Relaxed structures: RuGe

In RuGe, a fraction x of the Ru atoms was replaced by Mo. Every composition used one cell of 8 atoms with 4 of these sites, and the atoms and the lattice relaxed.

RuGe (P213), relaxed in r2SCAN (VASP):
{"group": "P2_13", "cell": {"a": 4.857}, "sites": [["Ge", "4a", 0.1639, 0.8361, 0.3361], ["Ru", "4a", 0.1274, 0.6274, 0.8726]]}

RuGe (P213), relaxed in optB88-vdW (VASP):
{"group": "P2_13", "cell": {"a": 4.919}, "sites": [["Ge", "4a", 0.1646, 0.8354, 0.3354], ["Ru", "4a", 0.1262, 0.6262, 0.8738]]}

MoRuGe2 (P21), relaxed in r2SCAN (VASP):
{"group": "P2_1", "cell": {"a": 4.918, "b": 4.882, "c": 4.936, "beta": 90.42}, "sites": [["Ge", "2a", 0.096, 0.8436, 0.8534], ["Ge", "2a", 0.4135, 0.6564, 0.3357], ["Mo", "2a", 0.1088, 0.367, 0.6259], ["Ru", "2a", 0.3804, 0.1329, 0.1372]]}

MoRuGe2 (P21), relaxed in optB88-vdW (VASP):
{"group": "P2_1", "cell": {"a": 4.971, "b": 4.938, "c": 4.988, "beta": 90.28}, "sites": [["Ge", "2a", 0.0957, 0.8434, 0.852], ["Ge", "2a", 0.4141, 0.6571, 0.3362], ["Mo", "2a", 0.1092, 0.3675, 0.6252], ["Ru", "2a", 0.3792, 0.1319, 0.1367]]}

Mo3RuGe4 (R3), relaxed in PBEsol (GPAW):
{"group": "R3", "cell": {"a": 6.961, "c": 8.483}, "sites": [["Ge", "3a", 0, 0, 0.6493], ["Ge", "9b", 0.0423, 0.7703, 0.1169], ["Mo", "9b", 0.0957, 0.4142, 0.5456], ["Ru", "3a", 0, 0, 0.3632]]}

MoGe (P213), relaxed in r2SCAN (VASP):
{"group": "P2_13", "cell": {"a": 4.973}, "sites": [["Ge", "4a", 0.1527, 0.8473, 0.3473], ["Mo", "4a", 0.1363, 0.6363, 0.8637]]}

MoGe (P213), relaxed in optB88-vdW (VASP):
{"group": "P2_13", "cell": {"a": 5.018}, "sites": [["Ge", "4a", 0.153, 0.847, 0.347], ["Mo", "4a", 0.1363, 0.6363, 0.8637]]}
